Computed properties of LaTaN2O (Pmc21)

The starting structure is a calculated one from the Open Quantum Materials Database.

We optimised the atoms and lattice with plane-wave r2SCAN in our DFT code, keeping the symmetry. We then ran the hybrid HSE06 (our DFT code) on the result.

Computing times, on virtual CPUs of a shared AMD EPYC server
Method | k-points | One run
r2SCAN (our DFT code) | 7×5×5 | 51 s on 1 CPU
rSCAN (VASP) | 7×5×5 | not given
HLE17 (VASP) | 7×5×5 | not given
HSE06 (our DFT code) | 4×3×3 | 58 s on 1 CPU
HISS+SOC (our DFT code) | 4×3×3 | 3.8 min on 2 CPUs
One run is the wall time to compute the 10-atom cell from scratch, at fixed geometry with those k-points, plus any analysis of its bands, orbitals and charges, which differs between methods. Semilocal runs correct the energies, forces and stresses of HSE06 (our DFT code) for a coarse k-mesh, and a single run's time leaves them out.

For the thermal conductivity, force constants were fitted to randomly displaced supercells, with k-meshes of their own, for the phonons' Boltzmann equation with three-phonon, four-phonon and isotope scattering. The crystal is perfect, ordered and at its 0 K volume, and conduction and scattering by electrons are left out. With r2SCAN or PBEsol, half of about 90 measured crystals came within a fifth and nine in ten within a factor of 2, not counting the softest and most anharmonic, for which no value is given. Heat that tunnels between modes is added, by Wigner's formula. A learned potential lacks long-range dipole forces, and is typically 10 to 25% from DFT. The HSE06 k-mesh is coarse, which can put its gap about 0.05 eV off.

The crystal is orthorhombic (Pmc21). Its primitive cell in fractional coordinates:
a, b, c = 4.083, 5.685, 5.745 Å; α, β, γ = 90°, 90°, 90°
N 0 0.2185 0.4498
N 0 0.7815 0.9498
N 0.5 0.4588 0.7539
N 0.5 0.5412 0.2539
O 0.5 0.0584 0.1432
O 0.5 0.9416 0.6432
La 0 0.2479 0.9993
La 0 0.7521 0.4993
Ta 0.5 0.2594 0.484
Ta 0.5 0.7406 0.984

Band gap (eV): r2SCAN gives 1.47, HSE06 gives 2.01
Formation energy (eV/atom): r2SCAN gives −2.240
Volume per atom (Å³): r2SCAN gives 13.34
Mean lattice thermal conductivity at 300 K (W/(m K)): r2SCAN gives 5.30

In r2SCAN the gap is indirect; the valence edge is mainly N p; the conduction edge is mainly Ta d. PBEsol in the program GPAW has no result, as it didn't converge within the allowed steps.

A sample of this composition has been made, with a cell that fits Imma (Porter et al., 2014).

At 0 K, r2SCAN finds no imaginary vibration at the zone centre, though the machine-learned potential PET-OMat-S finds a vibration that is very soft or unstable.